Relaxed structures: CePd2Ga2

Biaxial strain was applied to CePd2Ga2 in the (110) plane. Positive strain is tensile. The atoms and the rest of the lattice relaxed, so that the only stress is the imposed one.

CePd2Ga2 (P4/nmm), spin-polarized, relaxed in PBEsol (VASP):
{"group": "P4/nmm", "origin": 2, "cell": {"a": 4.194, "c": 10.454}, "sites": [["Ce", "2c", 0.25, 0.25, 0.2553], ["Ga", "2b", 0.25, 0.75, 0.5], ["Ga", "2c", 0.25, 0.25, 0.8694], ["Pd", "2a", 0.25, 0.75, 0], ["Pd", "2c", 0.25, 0.25, 0.6347]]}

CePd2Ga2 (P4/nmm), spin-polarized, relaxed in r2SCAN (GPAW):
{"group": "P4/nmm", "origin": 2, "cell": {"a": 4.289, "c": 10.282}, "sites": [["Ce", "2c", 0.25, 0.25, 0.2542], ["Ga", "2b", 0.25, 0.75, 0.5], ["Ga", "2c", 0.25, 0.25, 0.872], ["Pd", "2a", 0.25, 0.75, 0], ["Pd", "2c", 0.25, 0.25, 0.6317]]}

CePd2Ga2 (P4/nmm), -1.5% biaxial strain in the (110) plane, spin-polarized, relaxed in PBEsol (VASP):
{"group": "Cmme", "cell": {"a": 5.842, "b": 6.103, "c": 10.297}, "sites": [["Ce", "4g", 0, 0.25, 0.7457], ["Ga", "4b", 0.25, 0, 0.5], ["Ga", "4g", 0, 0.25, 0.1298], ["Pd", "4a", 0.25, 0, 0], ["Pd", "4g", 0, 0.25, 0.3671]]}

CePd2Ga2 (P4/nmm), -0.75% biaxial strain in the (110) plane, spin-polarized, relaxed in PBEsol (VASP):
{"group": "Cmme", "cell": {"a": 5.887, "b": 6.011, "c": 10.375}, "sites": [["Ce", "4g", 0, 0.25, 0.7451], ["Ga", "4b", 0.25, 0, 0.5], ["Ga", "4g", 0, 0.25, 0.1303], ["Pd", "4a", 0.25, 0, 0], ["Pd", "4g", 0, 0.25, 0.3661]]}

CePd2Ga2 (P4/nmm), +0.75% biaxial strain in the (110) plane, spin-polarized, relaxed in PBEsol (VASP):
{"group": "Cmme", "cell": {"a": 5.853, "b": 5.976, "c": 10.532}, "sites": [["Ce", "4g", 0, 0.25, 0.2557], ["Ga", "4b", 0.25, 0, 0.5], ["Ga", "4g", 0, 0.25, 0.869], ["Pd", "4a", 0.25, 0, 0], ["Pd", "4g", 0, 0.25, 0.6354]]}

CePd2Ga2 (P4/nmm), +1.5% biaxial strain in the (110) plane, spin-polarized, relaxed in PBEsol (VASP):
{"group": "Cmme", "cell": {"a": 5.794, "b": 6.02, "c": 10.611}, "sites": [["Ce", "4g", 0, 0.25, 0.2559], ["Ga", "4b", 0.25, 0, 0.5], ["Ga", "4g", 0, 0.25, 0.8689], ["Pd", "4a", 0.25, 0, 0], ["Pd", "4g", 0, 0.25, 0.6359]]}

CePd2Ga2 (P4/nmm), +1.5% biaxial strain in the (110) plane, spin-polarized, relaxed in r2SCAN (GPAW):
{"group": "Cmme", "cell": {"a": 5.911, "b": 6.156, "c": 10.439}, "sites": [["Ce", "4g", 0, 0.25, 0.2552], ["Ga", "4b", 0.25, 0, 0.5], ["Ga", "4g", 0, 0.25, 0.8715], ["Pd", "4a", 0.25, 0, 0], ["Pd", "4g", 0, 0.25, 0.6329]]}

CePd2Ga2 (P4/nmm), +1.5% biaxial strain in the (110) plane, other dimensions held, spin-polarized, relaxed in PBEsol (VASP):
{"group": "Cmme", "cell": {"a": 5.931, "b": 6.02, "c": 10.611}, "sites": [["Ce", "4g", 0, 0.25, 0.2558], ["Ga", "4b", 0.25, 0, 0.5], ["Ga", "4g", 0, 0.25, 0.87], ["Pd", "4a", 0.25, 0, 0], ["Pd", "4g", 0, 0.25, 0.6353]]}
